Relaxed structures: MgZnO2

The amount of Ga in MgZnO2 was varied, by putting it in place of one Zn atom (site 3 of 4) in cells of 32 and 16 atoms. In each cell the atoms and the lattice relaxed.

MgZnO2 (P2), relaxed in PBEsol (VASP):
{"group": "P2", "cell": {"a": 5.193, "b": 6.0, "c": 5.202, "beta": 109.49}, "sites": [["Mg", "1a", 0, 0.5008, 0], ["Mg", "1c", 0.5, 0.2491, 0], ["Mg", "1d", 0.5, 0.5002, 0.5], ["Mg", "1d", 0.5, 0.9996, 0.5], ["O", "2e", 0.2517, 0.7476, 0.2531], ["O", "2e", 0.2517, 0.4971, 0.7531], ["O", "2e", 0.2547, 0.0022, 0.7494], ["O", "2e", 0.2561, 0.2529, 0.2492], ["Zn", "1a", 0, 0.0011, 0], ["Zn", "1b", 0, 0.2504, 0.5], ["Zn", "1b", 0, 0.7497, 0.5], ["Zn", "1c", 0.5, 0.7493, 0]]}

Ga substituting for Zn (site 3 of 4) in MgZnO2 (P2), 12.5% Ga, relaxed in PBEsol (VASP):
32
Lattice="3.4832 0 4.9132 0 -6.021 0 7.0006 0 -4.9374" pbc="T T T"
O 5.271 -2.998 -3.688
O 7.851 -1.523 -3.678
O 5.233 -0.01 -3.665
Zn 6.121 -4.514 -2.475
Mg 8.732 -3.005 -2.466
Mg 6.121 -1.501 -2.475
Mg 8.738 -0.005 -2.469
O 9.603 -4.501 -1.261
O 6.971 -2.998 -1.261
O 4.391 -1.523 -1.271
O 7.009 -0.01 -1.285
O 1.796 -5.987 -1.22
O 4.25 -4.495 -1.177
O 1.763 -3.035 -1.203
Ga 2.621 -4.515 -0.006
Zn 7.863 -4.514 -0.018
Mg 5.256 -3.009 -0.014
Mg 10.469 -3.009 -0.023
Zn 2.621 -1.504 -0.006
Zn 7.863 -1.509 -0.018
Zn 5.279 -0.018 -0.023
Zn 10.447 -0.018 -0.014
O 3.446 -5.987 1.208
O 0.992 -4.495 1.165
O 6.122 -4.501 1.225
O 3.479 -3.035 1.191
O 6.057 -1.528 1.28
Mg 6.994 -3.005 2.43
Mg 6.988 -0.005 2.433
Zn 4.363 -4.513 2.451
Mg 4.363 -1.495 2.451
O 2.669 -1.528 3.621

Ga substituting for Zn (site 3 of 4) in MgZnO2 (P2), 25% Ga, relaxed in PBEsol (VASP):
16
Lattice="1.8006 0 -4.9589 -5.2943 0 0.0381 0 6.0325 0" pbc="T T T"
O -2.478 1.531 -3.77
O -0.029 0.027 -3.713
O 0.02 2.996 -3.739
O -2.697 4.501 -3.616
Zn 0.9 1.506 -2.479
Mg -1.747 3.03 -2.46
Mg 0.9 4.533 -2.479
Mg -1.747 6.019 -2.46
O -0.797 4.501 -1.305
O -3.464 0.027 -1.208
O -1.016 1.531 -1.15
O -3.514 2.996 -1.182
Ga -2.647 1.509 0.019
Mg 0 3.025 0
Zn -2.647 4.525 0.019
Zn 0 6.002 0
